Relaxed structures: Zr8IrPt15Ag8

A second Ir atom was put on Pt sites at different distances from the first, in Ir-doped ZrPt2Ag. All runs used one cell of 32 atoms, in which the atoms and the lattice relaxed.

Zr8IrPt15Ag8 (I-4m2), relaxed in r2SCAN:
{"group": "I-4m2", "cell": {"a": 8.24, "c": 15.812}, "sites": [["Ag", "8i", 0, 0.2491, 0.1248], ["Ag", "8i", 0, 0.2493, 0.6253], ["Ir", "2d", 0, 0.5, 0.75], ["Pt", "2a", 0, 0, 0], ["Pt", "2b", 0, 0, 0.5], ["Pt", "2c", 0, 0.5, 0.25], ["Pt", "4e", 0, 0, 0.2501], ["Pt", "4f", 0, 0.5, 0.0002], ["Pt", "8g", 0.2496, 0.2496, 0], ["Pt", "8h", 0.2497, 0.2503, 0.25], ["Zr", "8i", 0, 0.2509, 0.3754], ["Zr", "8i", 0, 0.2529, 0.8728]]}

Zr8IrPt15Ag8 (I-4m2), relaxed in PBEsol:
{"group": "I-4m2", "cell": {"a": 8.153, "c": 15.791}, "sites": [["Ag", "8i", 0, 0.2492, 0.1248], ["Ag", "8i", 0, 0.2495, 0.6254], ["Ir", "2d", 0, 0.5, 0.75], ["Pt", "2a", 0, 0, 0], ["Pt", "2b", 0, 0, 0.5], ["Pt", "2c", 0, 0.5, 0.25], ["Pt", "4e", 0, 0, 0.2501], ["Pt", "4f", 0, 0.5, 0.0002], ["Pt", "8g", 0.2497, 0.2497, 0], ["Pt", "8h", 0.2497, 0.2503, 0.25], ["Zr", "8i", 0, 0.2507, 0.3754], ["Zr", "8i", 0, 0.2526, 0.8731]]}

Zr4IrPt7Ag4 (C2/m), close pair, relaxed in r2SCAN:
{"group": "C2/m", "cell": {"a": 11.68, "b": 11.685, "c": 9.791, "beta": 126.6}, "sites": [["Ag", "4i", 0.2487, 0, 0.7493], ["Ag", "4i", 0.2499, 0.5, 0.7513], ["Ag", "8j", 0.0006, 0.2499, 0.7497], ["Ir", "4g", 0, 0.1256, 0], ["Pt", "4g", 0, 0.3753, 0], ["Pt", "4h", 0, 0.1244, 0.5], ["Pt", "4h", 0, 0.3747, 0.5], ["Pt", "8j", 0.2495, 0.3748, 0.9995], ["Pt", "8j", 0.2498, 0.1248, 0.5004], ["Zr", "4i", 0.0017, 0.5, 0.2516], ["Zr", "4i", 0.0019, 0, 0.7601], ["Zr", "8j", 0.2467, 0.2492, 0.2469]]}

Zr4IrPt7Ag4 (C2/m), close pair, relaxed in PBEsol:
{"group": "C2/m", "cell": {"a": 11.557, "b": 11.561, "c": 9.746, "beta": 126.34}, "sites": [["Ag", "4i", 0.2488, 0, 0.7492], ["Ag", "4i", 0.2497, 0, 0.2482], ["Ag", "8j", 0.0006, 0.2499, 0.75], ["Ir", "4g", 0, 0.1256, 0], ["Pt", "4g", 0, 0.3754, 0], ["Pt", "4h", 0, 0.1245, 0.5], ["Pt", "4h", 0, 0.3748, 0.5], ["Pt", "8j", 0.2494, 0.3749, 0.9996], ["Pt", "8j", 0.2498, 0.1249, 0.5002], ["Zr", "4i", 0.0015, 0.5, 0.2514], ["Zr", "4i", 0.0016, 0, 0.759], ["Zr", "8j", 0.247, 0.2493, 0.2471]]}

Zr4IrPt7Ag4 (Immm), middle pair, relaxed in r2SCAN:
{"group": "Immm", "cell": {"a": 8.257, "b": 8.262, "c": 15.722}, "sites": [["Ag", "4e", 0.2489, 0.5, 0.5], ["Ag", "4f", 0.2485, 0.5, 0], ["Ag", "8l", 0, 0.2517, 0.2495], ["Ir", "4i", 0, 0, 0.1253], ["Pt", "4i", 0, 0, 0.3753], ["Pt", "4j", 0, 0.5, 0.125], ["Pt", "4j", 0, 0.5, 0.3752], ["Pt", "16o", 0.2498, 0.2507, 0.1249], ["Zr", "4g", 0, 0.2451, 0], ["Zr", "4h", 0, 0.2483, 0.5], ["Zr", "8m", 0.2461, 0, 0.2472]]}

Zr4IrPt7Ag4 (Immm), middle pair, relaxed in PBEsol:
{"group": "Immm", "cell": {"a": 8.165, "b": 8.169, "c": 15.717}, "sites": [["Ag", "4e", 0.2488, 0.5, 0.5], ["Ag", "4f", 0.2492, 0.5, 0], ["Ag", "8l", 0, 0.2513, 0.2506], ["Ir", "4i", 0, 0, 0.3748], ["Pt", "4i", 0, 0, 0.1248], ["Pt", "4j", 0, 0.5, 0.1248], ["Pt", "4j", 0, 0.5, 0.3749], ["Pt", "16o", 0.25, 0.2507, 0.375], ["Zr", "4g", 0, 0.2486, 0], ["Zr", "4h", 0, 0.2455, 0.5], ["Zr", "8m", 0.2465, 0, 0.2524]]}

Zr4IrPt7Ag4 (C2), far pair, relaxed in r2SCAN:
{"group": "C2", "cell": {"a": 9.793, "b": 11.682, "c": 4.897, "beta": 106.79}, "sites": [["Ag", "2a", 0, 0.2506, 0], ["Ag", "2a", 0, 0.7507, 0], ["Ag", "4c", 0.2494, 0.9993, 0.5007], ["Ir", "2b", 0, 0.1249, 0.5], ["Pt", "2b", 0, 0.3752, 0.5], ["Pt", "2b", 0, 0.6253, 0.5], ["Pt", "2b", 0, 0.8749, 0.5], ["Pt", "4c", 0.2496, 0.625, 0.9999], ["Pt", "4c", 0.2497, 0.875, 0.999], ["Zr", "2a", 0, 0.0026, 0], ["Zr", "2a", 0, 0.5009, 0], ["Zr", "4c", 0.2464, 0.2482, 0.5032]]}

Zr4IrPt7Ag4 (C2), far pair, relaxed in PBEsol:
{"group": "C2", "cell": {"a": 9.752, "b": 11.551, "c": 4.877, "beta": 107.39}, "sites": [["Ag", "2a", 0, 0.2505, 0], ["Ag", "2a", 0, 0.7506, 0], ["Ag", "4c", 0.2492, 0.9994, 0.5009], ["Ir", "2b", 0, 0.1249, 0.5], ["Pt", "2b", 0, 0.3753, 0.5], ["Pt", "2b", 0, 0.6252, 0.5], ["Pt", "2b", 0, 0.8748, 0.5], ["Pt", "4c", 0.2496, 0.625, 0.9996], ["Pt", "4c", 0.2498, 0.875, 0.9992], ["Zr", "2a", 0, 0.0024, 0], ["Zr", "2a", 0, 0.5007, 0], ["Zr", "4c", 0.2468, 0.2484, 0.5028]]}
